Relaxed structures: Bi2Ti4O11

In Bi2Ti4O11, one Bi atom in 6 was replaced by Ge, As or Cd. All runs used one cell of 51 atoms, in which the atoms and the lattice relaxed.

Bi2Ti4O11 (C2/m), relaxed in r2SCAN (our DFT code):
{"group": "C2/m", "cell": {"a": 14.725, "b": 3.777, "c": 10.164, "beta": 132.79}, "sites": [["Bi", "4i", 0.1103, 0.5, 0.8599], ["O", "2a", 0, 0, 0], ["O", "4i", 0.0633, 0, 0.6683], ["O", "4i", 0.1253, 0, 0.355], ["O", "4i", 0.1454, 0.5, 0.5709], ["O", "4i", 0.2005, 0.5, 0.2398], ["O", "4i", 0.2094, 0, 0.0501], ["Ti", "4i", 0.1191, 0, 0.5331], ["Ti", "4i", 0.1618, 0, 0.2184]]}

Bi2Ti4O11 (C2/m), relaxed in LDA (CP2K):
{"group": "C2/m", "cell": {"a": 14.485, "b": 3.746, "c": 10.036, "beta": 132.55}, "sites": [["Bi", "4i", 0.1069, 0.5, 0.8566], ["O", "2a", 0, 0, 0], ["O", "4i", 0.063, 0, 0.6679], ["O", "4i", 0.1254, 0, 0.3546], ["O", "4i", 0.145, 0.5, 0.5719], ["O", "4i", 0.2005, 0.5, 0.2393], ["O", "4i", 0.2077, 0, 0.0506], ["Ti", "4i", 0.1202, 0, 0.5335], ["Ti", "4i", 0.163, 0, 0.2168]]}

Ge substituting for Bi in Bi2Ti4O11 (C2/m), 1 in 6, spin-polarized, relaxed in r2SCAN (our DFT code):
51
Lattice="-7.3874 5.6371 0.0048 7.3874 5.6371 -0.0048 -0.4589 -5.6371 -7.4837" pbc="T T T"
O -0.473 1.879 -7.465
O 2.338 -1.81 -7.12
O -5.049 -0.069 -7.116
O 2.202 1.879 -7.095
Ge 3.99 1.879 -6.918
Bi -3.049 0.037 -6.349
Bi -3.049 3.721 -6.349
Ti 0.4 -1.897 -5.845
Ti 0.405 1.879 -5.845
Ti 0.4 5.655 -5.845
O -6.518 1.879 -5.741
O 0.836 0.003 -5.645
O 0.836 3.755 -5.645
O -3.672 1.879 -5.062
O 3.684 -0.142 -4.924
O -1.097 1.879 -4.855
O 3.684 3.9 -4.924
O -1.052 -1.883 -4.801
O -1.052 5.641 -4.801
O -5.6 3.731 -4.282
O 1.787 5.664 -4.287
O 1.796 1.879 -4.214
Ti 1.959 -0.009 -4.027
Ti 1.959 3.767 -4.027
Ti -5.466 1.879 -3.944
Ti 4.995 3.743 -3.527
Ti -2.393 5.652 -3.522
Ti -2.35 1.879 -3.445
O -2.237 -0.003 -3.188
O 5.107 1.879 -3.159
O -2.237 3.761 -3.188
O 0.667 -0.112 -2.625
O 0.667 3.87 -2.625
O 0.587 7.516 -2.64
O -4.142 1.879 -2.546
O 3.243 3.76 -2.431
O -4.145 5.635 -2.426
O -1.141 1.879 -1.909
O 6.04 3.767 -1.743
O -1.347 5.628 -1.738
Ti -0.817 -0.022 -1.646
Ti -0.817 3.78 -1.646
Ti -0.903 7.516 -1.601
Bi 2.644 1.879 -1.073
Bi -4.836 3.856 -1.09
Bi 2.552 5.539 -1.095
O -2.763 3.473 -0.38
O 4.625 5.922 -0.385
O -2.745 7.516 -0.335
O 0.037 3.824 -0.003
O 0.037 11.208 -0.003

As substituting for Bi in Bi2Ti4O11 (C2/m), 1 in 6, relaxed in r2SCAN (our DFT code):
51
Lattice="-7.3724 5.6358 0.0078 7.3724 5.6358 -0.0078 -0.455 -5.6358 -7.5047" pbc="T T T"
O 2.339 -1.803 -7.149
O -5.033 -0.075 -7.142
O 2.281 1.879 -7.087
As 4.048 1.879 -6.866
Bi -3.04 0.046 -6.348
Bi -3.04 3.711 -6.348
Ti 0.393 -1.896 -5.867
Ti 0.409 1.879 -5.855
Ti 0.393 5.654 -5.867
O -6.511 1.879 -5.769
O 0.836 0.005 -5.661
O 0.836 3.753 -5.661
O -3.668 1.879 -5.085
O 3.668 -0.194 -4.913
O -1.106 1.879 -4.895
O 3.668 3.951 -4.913
O -1.055 -1.883 -4.816
O -1.055 5.641 -4.816
O -5.612 3.726 -4.298
O 1.76 5.667 -4.305
O 1.797 1.879 -4.222
Ti 1.948 -0.016 -4.035
Ti -5.473 1.879 -3.96
Ti 1.948 3.773 -4.035
Ti 4.986 3.745 -3.535
Ti -2.386 5.648 -3.527
Ti -2.344 1.879 -3.446
O -2.224 0.002 -3.197
O 5.08 1.879 -3.164
O -2.224 3.755 -3.197
O 0.565 7.514 -2.668
O 0.668 -0.122 -2.627
O -4.139 1.879 -2.576
O 0.668 3.879 -2.627
O 3.236 3.779 -2.427
O -4.136 5.614 -2.42
O -1.113 1.879 -1.937
O 6.025 3.765 -1.752
Ti -0.819 -0.021 -1.65
Ti -0.819 3.778 -1.65
O -1.347 5.628 -1.744
Ti -0.9 7.514 -1.597
Bi 2.652 1.879 -1.079
Bi -4.827 3.851 -1.095
Bi 2.545 5.542 -1.102
O -2.77 3.422 -0.417
O 4.602 5.971 -0.425
O -2.721 7.514 -0.329
O 0.025 3.821 -0.003
O 0.041 7.514 -0.001
O 0.025 11.208 -0.003

Cd substituting for Bi in Bi2Ti4O11 (C2/m), 1 in 6, relaxed in r2SCAN (our DFT code):
51
Lattice="-7.3797 5.6358 -0.0322 7.3797 5.6358 0.0322 -0.4959 -5.6358 -7.4903" pbc="T T T"
O -0.649 1.879 -7.432
O 2.025 1.879 -7.243
O 2.245 -1.851 -7.094
O -5.135 -0.028 -7.127
Bi -3.094 -0.077 -6.461
Bi -3.094 3.834 -6.461
Cd 4.054 1.879 -6.244
Ti 0.408 -1.865 -5.882
Ti 0.39 1.879 -5.921
Ti 0.408 5.622 -5.882
O 0.82 0.01 -5.683
O -6.564 1.879 -5.698
O 0.82 3.748 -5.683
O 3.693 -0.041 -4.987
O -3.715 1.879 -4.98
O 3.693 3.798 -4.987
O -1.073 -1.845 -4.847
O -1.057 1.879 -4.794
O -1.073 5.602 -4.847
O 1.828 1.879 -4.327
O -5.599 3.76 -4.292
O 1.781 5.633 -4.259
Ti 1.902 0.011 -3.971
Ti -5.467 1.879 -4.034
Ti 1.902 3.746 -3.971
Ti -2.374 1.879 -3.542
Ti 4.99 3.758 -3.5
Ti -2.39 5.635 -3.532
O -2.327 -0.003 -3.175
O 5.154 1.879 -3.214
O -2.327 3.76 -3.175
O 0.588 0.011 -2.666
O 0.588 3.746 -2.666
O 0.651 7.514 -2.572
O -4.142 1.879 -2.474
O 3.223 3.666 -2.492
O -4.157 5.727 -2.524
O -1.267 1.879 -1.845
O 6.079 3.765 -1.789
O -1.301 5.628 -1.821
Ti -0.896 0.016 -1.602
Ti -0.896 3.742 -1.602
Ti -0.9 7.514 -1.623
Bi 2.618 1.879 -1.058
Bi -4.7 3.689 -1.112
Bi 2.679 5.704 -1.079
O -2.765 7.514 -0.419
O -2.707 3.713 -0.342
O 4.672 5.68 -0.309
O 0.028 3.785 -0.009
O -7.352 5.608 -0.041

Cd substituting for Bi in Bi2Ti4O11 (C2/m), 1 in 6, relaxed in PBEsol (our DFT code):
51
Lattice="-7.3604 5.6172 -0.0333 7.3604 5.6172 0.0333 -0.4958 -5.6172 -7.4691" pbc="T T T"
O -0.672 1.872 -7.399
O 1.992 1.872 -7.237
O 2.226 -1.843 -7.081
O -5.134 -0.029 -7.114
Bi -3.076 -0.063 -6.447
Bi -3.076 3.808 -6.447
Cd 4.002 1.872 -6.24
Ti 0.415 -1.857 -5.867
Ti 0.392 1.872 -5.909
Ti 0.415 5.602 -5.867
O 0.826 0.012 -5.669
O -6.547 1.872 -5.688
O 0.826 3.732 -5.669
O 3.686 -0.031 -4.971
O -3.7 1.872 -4.98
O 3.686 3.776 -4.971
O -1.061 -1.821 -4.823
O -1.055 1.872 -4.779
O -1.061 5.565 -4.823
O 1.819 1.872 -4.306
O -5.577 3.747 -4.282
O 1.784 5.615 -4.249
Ti 1.898 0.012 -3.961
Ti -5.448 1.872 -4.026
Ti 1.898 3.733 -3.961
Ti -2.363 1.872 -3.525
Ti 4.979 3.744 -3.492
Ti -2.381 5.618 -3.525
O -2.327 -0.003 -3.158
O 5.148 1.872 -3.199
O -2.327 3.748 -3.158
O 0.594 0.002 -2.648
O 0.594 3.742 -2.648
O 0.663 7.49 -2.552
O -4.128 1.872 -2.482
O 3.215 3.655 -2.48
O -4.145 5.707 -2.513
O -1.255 1.872 -1.843
O 6.059 3.751 -1.773
O -1.302 5.611 -1.807
Ti -0.901 0.012 -1.593
Ti -0.901 3.733 -1.593
Ti -0.898 7.49 -1.62
Bi 2.587 1.872 -1.056
Bi -4.693 3.694 -1.132
Bi 2.667 5.668 -1.098
O -2.76 7.49 -0.411
O -2.693 3.692 -0.34
O 4.667 5.67 -0.307
O 0.024 3.781 -0.003
O 0.024 11.198 -0.003

Cd substituting for Bi in Bi2Ti4O11 (C2/m), 1 in 6, relaxed in LDA (CP2K):
51
Lattice="-7.2689 5.5863 -0.0321 7.2689 5.5863 0.0321 -0.4887 -5.5863 -7.4186" pbc="T T T"
O -0.656 1.862 -7.349
O 1.979 1.862 -7.169
O -5.082 -0.023 -7.057
O 2.187 -1.839 -7.025
Bi -3.018 -0.053 -6.378
Bi -3.018 3.778 -6.378
Cd 4.013 1.862 -6.218
Ti 0.407 1.862 -5.866
Ti 0.425 -1.85 -5.833
Ti 0.425 5.574 -5.833
O 0.821 0.011 -5.635
O -6.468 1.862 -5.65
O 0.821 3.713 -5.635
O 3.637 -0.024 -4.935
O -3.653 1.862 -4.948
O 3.637 3.748 -4.935
O -1.049 -1.81 -4.796
O -1.049 5.534 -4.796
O -1.04 1.862 -4.749
O 1.788 1.862 -4.271
O -5.503 3.725 -4.259
O 1.766 5.586 -4.227
Ti -5.392 1.862 -3.991
Ti 1.871 0.011 -3.941
Ti 1.871 3.713 -3.941
Ti -2.331 1.862 -3.492
Ti 4.922 3.721 -3.467
Ti -2.347 5.59 -3.499
O 5.076 1.862 -3.175
O -2.302 -0.003 -3.137
O -2.302 3.727 -3.137
O 0.58 -0.001 -2.633
O 0.58 3.725 -2.633
O -4.079 1.862 -2.474
O 3.175 3.64 -2.467
O -4.094 5.671 -2.499
O 0.649 7.448 -2.537
O -1.245 1.862 -1.825
O 5.982 3.729 -1.765
O -1.286 5.582 -1.797
Ti -0.908 0.01 -1.578
Ti -0.908 3.714 -1.578
Ti -0.907 7.448 -1.597
Bi 2.535 1.862 -1.061
Bi -4.664 3.681 -1.123
Bi 2.605 5.629 -1.091
O -2.707 7.448 -0.415
O -2.644 3.676 -0.342
O 4.625 5.634 -0.31
O 0.028 3.765 -0.007
O 0.028 11.132 -0.007
